Relaxed structures: Ga7PAs6

In Ga7PAs6, every Ga atom was replaced by Al or In. Each began in the structure of Ga7PAs6, and the atoms and the lattice relaxed within its symmetry.

Ga7PAs6 (R3m), relaxed in r2SCAN:
{"group": "R3m", "cell": {"a": 3.985, "c": 68.318}, "sites": [["As", "3a", 0, 0, 0.107], ["As", "3a", 0, 0, 0.2509], ["As", "3a", 0, 0, 0.3923], ["As", "3a", 0, 0, 0.5363], ["As", "3a", 0, 0, 0.6777], ["As", "3a", 0, 0, 0.8216], ["Ga", "3a", 0, 0, 0.1429], ["Ga", "3a", 0, 0, 0.2868], ["Ga", "3a", 0, 0, 0.4282], ["Ga", "3a", 0, 0, 0.5721], ["Ga", "3a", 0, 0, 0.7136], ["Ga", "3a", 0, 0, 0.8575], ["Ga", "3a", 0, 0, 0.9989], ["P", "3a", 0, 0, 0.9643]]}

Ga7PAs6 (R3m), relaxed in PBEsol:
{"group": "R3m", "cell": {"a": 3.98, "c": 68.203}, "sites": [["As", "3a", 0, 0, 0.1784], ["As", "3a", 0, 0, 0.3224], ["As", "3a", 0, 0, 0.4637], ["As", "3a", 0, 0, 0.6077], ["As", "3a", 0, 0, 0.7491], ["As", "3a", 0, 0, 0.893], ["Ga", "3a", 0, 0, 0.0012], ["Ga", "3a", 0, 0, 0.1425], ["Ga", "3a", 0, 0, 0.2865], ["Ga", "3a", 0, 0, 0.4278], ["Ga", "3a", 0, 0, 0.5718], ["Ga", "3a", 0, 0, 0.7131], ["Ga", "3a", 0, 0, 0.8571], ["P", "3a", 0, 0, 0.0358]]}

Ga7PAs6 (R3m), relaxed in r2SCAN+D4:
{"group": "R3m", "cell": {"a": 3.969, "c": 68.039}, "sites": [["As", "3a", 0, 0, 0.107], ["As", "3a", 0, 0, 0.2509], ["As", "3a", 0, 0, 0.3923], ["As", "3a", 0, 0, 0.5363], ["As", "3a", 0, 0, 0.6777], ["As", "3a", 0, 0, 0.8216], ["Ga", "3a", 0, 0, 0.1429], ["Ga", "3a", 0, 0, 0.2868], ["Ga", "3a", 0, 0, 0.4282], ["Ga", "3a", 0, 0, 0.5721], ["Ga", "3a", 0, 0, 0.7136], ["Ga", "3a", 0, 0, 0.8575], ["Ga", "3a", 0, 0, 0.9989], ["P", "3a", 0, 0, 0.9643]]}

Al7PAs6 (R3m), relaxed in r2SCAN:
{"group": "R3m", "cell": {"a": 3.995, "c": 68.486}, "sites": [["Al", "3a", 0, 0, 0.1429], ["Al", "3a", 0, 0, 0.2868], ["Al", "3a", 0, 0, 0.4282], ["Al", "3a", 0, 0, 0.5721], ["Al", "3a", 0, 0, 0.7136], ["Al", "3a", 0, 0, 0.8575], ["Al", "3a", 0, 0, 0.9989], ["As", "3a", 0, 0, 0.107], ["As", "3a", 0, 0, 0.2509], ["As", "3a", 0, 0, 0.3923], ["As", "3a", 0, 0, 0.5363], ["As", "3a", 0, 0, 0.6777], ["As", "3a", 0, 0, 0.8216], ["P", "3a", 0, 0, 0.9642]]}

Al7PAs6 (R3m), relaxed in PBEsol:
{"group": "R3m", "cell": {"a": 3.992, "c": 68.431}, "sites": [["Al", "3a", 0, 0, 0.1429], ["Al", "3a", 0, 0, 0.2869], ["Al", "3a", 0, 0, 0.4282], ["Al", "3a", 0, 0, 0.5722], ["Al", "3a", 0, 0, 0.7135], ["Al", "3a", 0, 0, 0.8575], ["Al", "3a", 0, 0, 0.9988], ["As", "3a", 0, 0, 0.107], ["As", "3a", 0, 0, 0.251], ["As", "3a", 0, 0, 0.3923], ["As", "3a", 0, 0, 0.5363], ["As", "3a", 0, 0, 0.6777], ["As", "3a", 0, 0, 0.8216], ["P", "3a", 0, 0, 0.9642]]}

In7PAs6 (R3m), relaxed in r2SCAN:
{"group": "R3m", "cell": {"a": 4.301, "c": 73.667}, "sites": [["As", "3a", 0, 0, 0.1784], ["As", "3a", 0, 0, 0.3223], ["As", "3a", 0, 0, 0.4637], ["As", "3a", 0, 0, 0.6077], ["As", "3a", 0, 0, 0.7491], ["As", "3a", 0, 0, 0.893], ["In", "3a", 0, 0, 0.001], ["In", "3a", 0, 0, 0.1425], ["In", "3a", 0, 0, 0.2864], ["In", "3a", 0, 0, 0.4279], ["In", "3a", 0, 0, 0.5718], ["In", "3a", 0, 0, 0.7132], ["In", "3a", 0, 0, 0.8571], ["P", "3a", 0, 0, 0.0358]]}

In7PAs6 (R3m), relaxed in PBEsol:
{"group": "R3m", "cell": {"a": 4.286, "c": 73.362}, "sites": [["As", "3a", 0, 0, 0.1784], ["As", "3a", 0, 0, 0.3223], ["As", "3a", 0, 0, 0.4637], ["As", "3a", 0, 0, 0.6077], ["As", "3a", 0, 0, 0.7491], ["As", "3a", 0, 0, 0.893], ["In", "3a", 0, 0, 0.0011], ["In", "3a", 0, 0, 0.1425], ["In", "3a", 0, 0, 0.2864], ["In", "3a", 0, 0, 0.4278], ["In", "3a", 0, 0, 0.5718], ["In", "3a", 0, 0, 0.7132], ["In", "3a", 0, 0, 0.8571], ["P", "3a", 0, 0, 0.0359]]}

In7PAs6 (R3m), relaxed in r2SCAN+D4:
{"group": "R3m", "cell": {"a": 4.286, "c": 73.418}, "sites": [["As", "3a", 0, 0, 0.107], ["As", "3a", 0, 0, 0.2509], ["As", "3a", 0, 0, 0.3923], ["As", "3a", 0, 0, 0.5363], ["As", "3a", 0, 0, 0.6777], ["As", "3a", 0, 0, 0.8216], ["In", "3a", 0, 0, 0.1429], ["In", "3a", 0, 0, 0.2868], ["In", "3a", 0, 0, 0.4282], ["In", "3a", 0, 0, 0.5721], ["In", "3a", 0, 0, 0.7136], ["In", "3a", 0, 0, 0.8575], ["In", "3a", 0, 0, 0.999], ["P", "3a", 0, 0, 0.9641]]}

Al7PAs6 (R3m), held on the lattice of Ga7PAs6, relaxed in r2SCAN:
{"group": "R3m", "cell": {"a": 3.985, "c": 68.318}, "sites": [["Al", "3a", 0, 0, 0.0011], ["Al", "3a", 0, 0, 0.1425], ["Al", "3a", 0, 0, 0.2864], ["Al", "3a", 0, 0, 0.4279], ["Al", "3a", 0, 0, 0.5718], ["Al", "3a", 0, 0, 0.7132], ["Al", "3a", 0, 0, 0.8571], ["As", "3a", 0, 0, 0.1784], ["As", "3a", 0, 0, 0.3223], ["As", "3a", 0, 0, 0.4637], ["As", "3a", 0, 0, 0.6077], ["As", "3a", 0, 0, 0.7491], ["As", "3a", 0, 0, 0.893], ["P", "3a", 0, 0, 0.0358]]}

Al7PAs6 (R3m), held on the lattice of Ga7PAs6, relaxed in PBEsol:
{"group": "R3m", "cell": {"a": 3.98, "c": 68.203}, "sites": [["Al", "3a", 0, 0, 0.1429], ["Al", "3a", 0, 0, 0.2869], ["Al", "3a", 0, 0, 0.4282], ["Al", "3a", 0, 0, 0.5722], ["Al", "3a", 0, 0, 0.7135], ["Al", "3a", 0, 0, 0.8575], ["Al", "3a", 0, 0, 0.9988], ["As", "3a", 0, 0, 0.107], ["As", "3a", 0, 0, 0.251], ["As", "3a", 0, 0, 0.3923], ["As", "3a", 0, 0, 0.5363], ["As", "3a", 0, 0, 0.6776], ["As", "3a", 0, 0, 0.8216], ["P", "3a", 0, 0, 0.9642]]}
